Trigonal CsScS2 from first principles

The starting structure is a calculated one from the Alexandria database (agm005113916).

How was it computed?
HSE06: hybrid DFT (our DFT code), gave the structure
r2SCAN: meta-GGA DFT (our DFT code), relaxed for itself
r2SCAN+rVV10+SOC: meta-GGA DFT (our DFT code), relaxed for itself
PET-OMat-S: machine-learned potential, relaxed for itself

Computing times, on virtual CPUs of a shared AMD EPYC server
Method | k-points | One run
HSE06 (our DFT code) | 8×8×8 | 54 s on 4 CPUs
HSE06 (VASP) | 4×4×4 | not given
r2SCAN (our DFT code) | 8×8×8 | 28 s on 1 CPU
MGGAC (VASP) | 8×8×8 | not given
r2SCAN+rVV10+SOC (our DFT code) | 8×8×8 | 70 s on 1 CPU
HISS (our DFT code) | 5×5×5 | 42 s on 1 CPU
PET-OMat-S | n/a | under 1 s on 1 CPU
One run is the wall time to compute the 4-atom cell from scratch, at fixed geometry with those k-points, plus any analysis of its bands, orbitals and charges, which differs between methods. Semilocal runs correct the energies, forces and stresses of HSE06 (VASP) for a coarse k-mesh, and a single run's time leaves them out.

The formation energy's elemental references include the S8 molecule.

Where are the atoms?
Trigonal, R3m (No. 160, hexagonal axes), with a = 3.871 Å, c = 23.960 Å
S 3a (0, 0, 0.5595), 3a (0, 0, 0.7775)
Sc 3a (0, 0, 0.1685)
Cs 3a (0, 0, 0.0000)

What does the calculation predict?
Property | Method and value
Band gap (eV) | HSE06 gives 2.76, r2SCAN gives 2.12, r2SCAN+rVV10+SOC gives 2.03
Formation energy (eV/atom) | HSE06 gives −1.883, r2SCAN gives −1.986, r2SCAN+rVV10+SOC gives −2.067, PET-OMat-S gives −1.678
Volume per atom (Å³) | HSE06 gives 25.91, r2SCAN gives 26.00, r2SCAN+rVV10+SOC gives 25.55, PET-OMat-S gives 26.30
Bulk modulus (GPa) | PET-OMat-S gives 45
Harmonic-mean electron mass (m_e) | r2SCAN gives 0.643, r2SCAN+rVV10+SOC gives 0.615
Shear modulus (GPa) | PET-OMat-S gives 25
Debye temperature from elasticity (K) | PET-OMat-S gives 287

In HSE06 the gap is indirect; the valence edge is mainly S p; the conduction edge is mainly Sc d.

What is known of its stability?
At 0 K, PBEsol in our DFT code finds no imaginary vibration at the zone centre.